Trigonal La2Si2Te from first principles

This crystal was built from La2Ge2Te (C2/m) by replacing Ge by Si.

Method
Structure relaxed by PBEsol in a DFT program. Relaxed separately: the hybrid HSE06.

Computing times, on virtual CPUs of a shared Intel Xeon server
Method | k-points | One run
PBEsol | 10×10×10 | 60 s on 1 CPU
r2SCAN | 10×10×10 | 91 s on 1 CPU
HSEsol+SOC | 8×8×8 | 6.1 min on 16 CPUs
HSE06 | 8×8×8 | 65 s on 6 CPUs
One run is the wall time to compute the 5-atom cell from scratch, at fixed geometry with those k-points, plus any analysis of its bands, orbitals and charges, which differs between methods.

The plasma energy is the unscreened one, from the bands' slopes on the Fermi surface, which was sampled on a fine grid of its own, and not on the k-mesh. It is not the plasmon's energy, which is shifted by transitions between bands. Among metals that have been measured, Drude fits to optical data mostly come within 10% of such values for simple and noble metals. They are up to about 40% lower for transition metals and their compounds, and lower still for strongly correlated ones. The mean over directions is a root mean square, and can be far from the value in any one direction: here the values in the basal plane and along c differ by a factor of up to 4.2. The resistivity is only the part that phonons cause in a perfect, ordered crystal, by the Boltzmann equation with harmonic phonons and no thermal expansion. In tests, half of 74 compounds measured 1.1 to 2 times r2SCAN's value, or 1.2 to 2.1 times PBEsol's, in part from their defects. A quarter measured more, carbides often several times as much, and a few about a third less than was computed. The mean over directions is the inverse of the mean conductivity, and is near a polycrystal's value. HSE06 tends to make a metal's bands too wide and its moments too large, so a GGA is often nearer to measurement.

Structure
The crystal is trigonal (R-3m). Its primitive cell in extended XYZ format, in Å:
5
Lattice="3.6269 -2.094 -0.0131 3.6269 2.094 -0.0131 -2.3876 0 8.3865" pbc="T T T"
Si 0.015 0 4.246
Si 4.851 0 4.115
Te 0 0 0
La 2.426 0 2.139
La 2.44 0 6.222

Stability
At 0 K, PBEsol finds no imaginary vibration in a supercell of 320 atoms.

Properties
Method | Formation energy (eV/atom) | Volume per atom (Å³) | Resistivity from phonons at 300 K (mean over directions), in μΩ cm | Drude plasma energy (mean over directions), in eV
PBEsol | −1.126 | 25.45 | 25.6 | 4.28
HSE06 | −1.219 | 26.23 | n/a | n/a

It has no band gap in PBEsol, and the states at the Fermi level are mainly La d and Si p. It has none in HSEsol+SOC or HSE06 either. r2SCAN in a DFT program disagrees on the resistivity from phonons at 300 K (mean over directions), giving 33.6 μΩ cm.